Relaxed structures: Sc15MoN16

A second Mo atom was put on Sc sites at different distances from the first, in Mo-doped ScN. All runs used one cell of 32 atoms, in which the atoms and the lattice relaxed.

Sc15MoN16 (Im-3m), relaxed in r2SCAN:
{"group": "Im-3m", "cell": {"a": 8.95}, "sites": [["Mo", "2a", 0, 0, 0], ["N", "8c", 0.25, 0.25, 0.25], ["N", "12d", 0, 0.25, 0.5], ["N", "12e", 0, 0, 0.2436], ["Sc", "6b", 0, 0, 0.5], ["Sc", "24h", 0, 0.2499, 0.2499]]}

Sc15MoN16 (Im-3m), relaxed in PBEsol:
{"group": "Im-3m", "cell": {"a": 8.884}, "sites": [["Mo", "2a", 0, 0, 0], ["N", "8c", 0.25, 0.25, 0.25], ["N", "12d", 0, 0.25, 0.5], ["N", "12e", 0, 0, 0.2429], ["Sc", "6b", 0, 0, 0.5], ["Sc", "24h", 0, 0.25, 0.25]]}

Sc7MoN8 (Fmmm), close pair, relaxed in r2SCAN:
{"group": "Fmmm", "cell": {"a": 8.92, "b": 12.542, "c": 12.693}, "sites": [["Mo", "8h", 0, 0.1074, 0.5], ["N", "8i", 0, 0, 0.1247], ["N", "8i", 0, 0, 0.3722], ["N", "16k", 0.25, 0.1259, 0.25], ["N", "16m", 0, 0.247, 0.3769], ["N", "16o", 0.2465, 0.1238, 0.5], ["Sc", "8h", 0, 0.1268, 0], ["Sc", "16j", 0.25, 0.25, 0.1246], ["Sc", "16m", 0, 0.1257, 0.25], ["Sc", "16n", 0.2496, 0, 0.1248]]}

Sc7MoN8 (Fmmm), close pair, relaxed in PBEsol:
{"group": "Fmmm", "cell": {"a": 8.851, "b": 12.456, "c": 12.588}, "sites": [["Mo", "8h", 0, 0.1108, 0.5], ["N", "8i", 0, 0, 0.1246], ["N", "8i", 0, 0, 0.3728], ["N", "16k", 0.25, 0.126, 0.25], ["N", "16m", 0, 0.2466, 0.3777], ["N", "16o", 0.2457, 0.1239, 0.5], ["Sc", "8h", 0, 0.1264, 0], ["Sc", "16j", 0.25, 0.25, 0.1246], ["Sc", "16m", 0, 0.1252, 0.2501], ["Sc", "16n", 0.2499, 0, 0.3751]]}

Sc7MoN8 (P4/mmm), far pair, relaxed in r2SCAN:
{"group": "P4/mmm", "cell": {"a": 6.311, "c": 4.441}, "sites": [["Mo", "1a", 0, 0, 0], ["N", "1b", 0, 0, 0.5], ["N", "1d", 0.5, 0.5, 0.5], ["N", "2e", 0, 0.5, 0.5], ["N", "4j", 0.247, 0.247, 0], ["Sc", "1c", 0.5, 0.5, 0], ["Sc", "2f", 0, 0.5, 0], ["Sc", "4k", 0.2488, 0.2488, 0.5]]}

Sc7MoN8 (P4/mmm), far pair, relaxed in PBEsol:
{"group": "P4/mmm", "cell": {"a": 6.262, "c": 4.412}, "sites": [["Mo", "1a", 0, 0, 0], ["N", "1b", 0, 0, 0.5], ["N", "1d", 0.5, 0.5, 0.5], ["N", "2e", 0, 0.5, 0.5], ["N", "4j", 0.2464, 0.2464, 0], ["Sc", "1c", 0.5, 0.5, 0], ["Sc", "2f", 0, 0.5, 0], ["Sc", "4k", 0.249, 0.249, 0.5]]}
